Relaxed structures: RuCuAl

In RuCuAl, every Al atom was replaced by Ga or Ag. Each began in the structure of RuCuAl, and the atoms and the lattice relaxed within its symmetry.

RuCuGa (I4mm), held on the lattice of RuCuAl, relaxed in PBEsol (VASP):
{"group": "I4mm", "cell": {"a": 2.984, "c": 8.659}, "sites": [["Cu", "2a", 0, 0, 0.6723], ["Ga", "2a", 0, 0, 0.3318], ["Ru", "2a", 0, 0, 0.9959]]}
